Relaxed structures: TiCoPd3Si10

One point defect at a time was put into TiCoPd3Si10: Si vacancy (site 5 of 10); Pd-on-Si antisite (site 9 of 10). The perfect cell has 45 atoms. Its lattice was held, and the atoms relaxed.

TiCoPd3Si10 (Cm), relaxed in PBE:
{"group": "Cm", "cell": {"a": 6.556, "b": 3.785, "c": 19.044, "beta": 96.59}, "sites": [["Co", "2a", 0.2972, 0.5, 0.3913], ["Pd", "2a", 0.0026, 0, 0.0069], ["Pd", "2a", 0.1001, 0.5, 0.8013], ["Pd", "2a", 0.4032, 0, 0.2091], ["Si", "2a", 0.0474, 0, 0.1417], ["Si", "2a", 0.0563, 0.5, 0.6695], ["Si", "2a", 0.1454, 0.5, 0.9361], ["Si", "2a", 0.1479, 0, 0.4437], ["Si", "2a", 0.2431, 0, 0.7302], ["Si", "2a", 0.2576, 0.5, 0.2726], ["Si", "2a", 0.337, 0.5, 0.5112], ["Si", "2a", 0.3585, 0, 0.0748], ["Si", "2a", 0.4498, 0, 0.3492], ["Si", "2a", 0.4573, 0.5, 0.8723], ["Ti", "2a", 0.1966, 0, 0.5904]]}

A neutral Si vacancy (site 5 of 10) in TiCoPd3Si10 (Cm), 45-atom cell, relaxed in PBE:
44
Lattice="5.6777 -3.278 0 5.6777 3.278 0 -1.8926 1.0927 18.918" pbc="T T T"
Si 1.894 -1.086 1.202
Si 5.672 -1.097 1.202
Si 3.789 2.183 1.201
Si 3.787 0.002 2.408
Si 5.677 3.276 2.408
Si 7.567 0.002 2.481
Pd 1.896 -1.079 3.737
Pd 5.667 -1.102 3.737
Pd 3.79 2.183 3.737
Si 1.892 1.094 5.104
Si 5.678 1.092 5.08
Si 9.461 1.093 5.104
Si 1.903 -1.084 6.242
Si 5.675 -1.106 6.242
Si 3.775 2.191 6.242
Ti 1.892 1.095 7.74
Ti 5.679 1.092 7.667
Ti 9.461 1.092 7.74
Si 3.941 0.09 9.32
Si 7.413 0.091 9.321
Si 5.677 3.098 9.32
Si 3.785 -2.186 10.442
Si 1.893 1.093 10.442
Co 3.666 -0.07 11.549
Co 7.691 -0.07 11.549
Co 0.001 0.139 11.549
Si 5.678 -0.981 12.226
Si 3.883 2.129 12.227
Si 7.474 2.129 12.226
Si 0.001 0.039 13.762
Si 3.752 -0.02 13.762
Si 7.604 -0.019 13.761
Pd 5.679 -1.04 15.003
Pd 3.831 2.159 14.999
Pd 7.525 2.158 15.003
Si 3.786 -2.186 16.214
Si 1.893 1.092 16.214
Si 5.678 1.092 16.356
Si 1.896 -1.091 17.516
Si 5.678 -1.096 17.516
Si 3.783 2.187 17.512
Pd 1.895 1.094 18.779
Pd 9.463 1.09 18.779
Pd 5.675 1.094 18.89

A neutral Pd-on-Si antisite (site 9 of 10) in TiCoPd3Si10 (Cm), 45-atom cell, relaxed in PBE:
45
Lattice="5.6777 -3.278 0 5.6777 3.278 0 -1.8926 1.0927 18.918" pbc="T T T"
Si 5.679 -1.195 1.174
Si 1.806 -1.043 1.173
Si 3.874 2.235 1.174
Pd 0.002 -0.001 2.337
Si 3.785 0.001 2.438
Si 7.57 0 2.438
Pd 2.009 -1.16 3.791
Pd 5.676 -0.961 3.791
Pd 3.67 2.12 3.791
Si 3.842 -2.218 5.089
Si 1.835 1.06 5.086
Si 5.677 1.159 5.086
Si 1.927 -1.113 6.25
Si 5.677 -1.051 6.252
Si 3.749 2.165 6.252
Ti 3.798 -2.193 7.754
Ti 1.877 1.082 7.755
Ti 5.679 1.111 7.755
Si -0.001 0.001 9.26
Si 3.786 0.001 9.257
Si 7.57 -0.001 9.257
Si 3.786 -2.186 10.529
Si 1.892 1.092 10.537
Si 5.678 1.094 10.537
Co -0.003 0.002 11.533
Co 3.786 -0.003 11.53
Co 7.573 0.001 11.53
Si 1.889 -1.09 12.317
Si 5.682 -1.09 12.318
Si 3.785 2.181 12.318
Si -0.007 0.004 13.774
Si 3.784 -0.008 13.773
Si 7.576 0.005 13.773
Pd 1.879 -1.085 14.976
Pd 5.689 -1.085 14.976
Pd 3.784 2.172 14.976
Si 3.785 -2.185 16.118
Si 1.892 1.093 16.283
Si 5.677 1.093 16.283
Si 1.855 -1.071 17.513
Si 5.716 -1.071 17.514
Si 3.785 2.141 17.514
Pd 3.786 -2.186 18.53
Pd 1.894 1.091 18.86
Pd 5.679 1.092 18.86
